Relaxed structures: La2Zr2O7

In La2Zr2O7, a fraction x of the Zr atoms was replaced by Hf. Every composition used one cell of 22 atoms with 4 of these sites, and the atoms and the lattice relaxed.

La2Zr2O7 (Fd-3m), relaxed in PBE:
{"group": "Fd-3m", "origin": 2, "cell": {"a": 10.858}, "sites": [["La", "16c", 0, 0, 0], ["O", "8a", 0.125, 0.125, 0.125], ["O", "48f", 0.0818, 0.375, 0.875], ["Zr", "16d", 0, 0, 0.5]]}

La4Hf3ZrO14 (R-3m), relaxed in r2SCAN:
{"group": "R-3m", "cell": {"a": 7.627, "c": 18.671}, "sites": [["Hf", "9e", 0, 0.5, 0], ["La", "3a", 0, 0, 0], ["La", "9d", 0, 0.5, 0.5], ["O", "6c", 0, 0, 0.1249], ["O", "18h", 0.0576, 0.5288, 0.1101], ["O", "18h", 0.0603, 0.5301, 0.3595], ["Zr", "3b", 0, 0, 0.5]]}

La2Hf2O7 (Fd-3m), relaxed in PBE:
{"group": "Fd-3m", "origin": 2, "cell": {"a": 10.831}, "sites": [["Hf", "16d", 0, 0, 0.5], ["La", "16c", 0, 0, 0], ["O", "8a", 0.125, 0.125, 0.125], ["O", "48f", 0.0804, 0.375, 0.875]]}
